Relaxed structures: HfNb2

Films of HfNb2 with (11-20) faces were cut to different thicknesses. Each has the bulk's composition, and bare surfaces. Indices refer to the conventional cell of the ordered crystal (P-3m1). On the cubic axes of the simpler crystal in which Nb and Hf aren't told apart, (11-20) is of the type {110}. The in-plane lattice was held at the bulk's, and all atoms relaxed.

The (11-20) surface of HfNb2 (P-3m1), 4.7 Å film, relaxed in PBEsol:
12
Lattice="5.8442 0 0 0 8.144 0 0 0 15.3511" pbc="T T F"
Hf 4.924 1.345 6.421
Hf 0.921 6.799 6.421
Nb 1.994 1.428 6.71
Nb 0 4.072 6.724
Nb 2.922 4.072 6.657
Nb 3.851 6.716 6.71
Nb 0 0 8.627
Nb 3.851 2.644 8.641
Nb 1.994 5.5 8.641
Nb 2.922 0 8.694
Hf 0.921 2.727 8.93
Hf 4.924 5.417 8.93

The (11-20) surface of HfNb2 (P-3m1), 7.1 Å film, relaxed in PBEsol:
18
Lattice="5.8442 0 0 0 8.144 0 0 0 17.7021" pbc="T T F"
Hf 4.924 1.366 6.505
Nb 0 4.072 6.538
Hf 0.92 6.778 6.505
Nb 2.922 4.072 6.649
Nb 2.042 1.399 6.659
Nb 3.803 6.745 6.659
Nb 0 0 8.851
Nb 2.922 0 8.851
Hf 0.924 2.731 8.851
Nb 3.845 2.703 8.851
Nb 1.999 5.441 8.851
Hf 4.92 5.413 8.851
Nb 2.042 1.399 11.043
Nb 3.803 6.745 11.043
Nb 2.922 4.072 11.053
Hf 4.924 1.366 11.197
Nb 0 4.072 11.165
Hf 0.92 6.778 11.197

The (11-20) surface of HfNb2 (P-3m1), 9.4 Å film, relaxed in PBEsol:
24
Lattice="5.8442 0 0 0 8.144 0 0 0 20.0532" pbc="T T F"
Hf 4.921 1.395 6.473
Hf 0.923 6.749 6.473
Nb 0 4.072 6.566
Nb 2.004 1.418 6.704
Nb 2.922 4.072 6.713
Nb 3.84 6.726 6.704
Nb 0 0 8.683
Nb 2.922 0 8.804
Nb 3.816 2.731 8.829
Nb 2.028 5.413 8.829
Hf 0.9 2.735 8.909
Hf 4.944 5.409 8.909
Hf 4.944 1.337 11.144
Hf 0.9 6.807 11.144
Nb 2.028 1.341 11.225
Nb 2.922 4.072 11.249
Nb 3.816 6.803 11.225
Nb 0 4.072 11.37
Nb 2.922 0 13.34
Nb 3.84 2.654 13.349
Nb 2.004 5.49 13.349
Nb 0 0 13.488
Hf 0.923 2.677 13.58
Hf 4.921 5.467 13.58
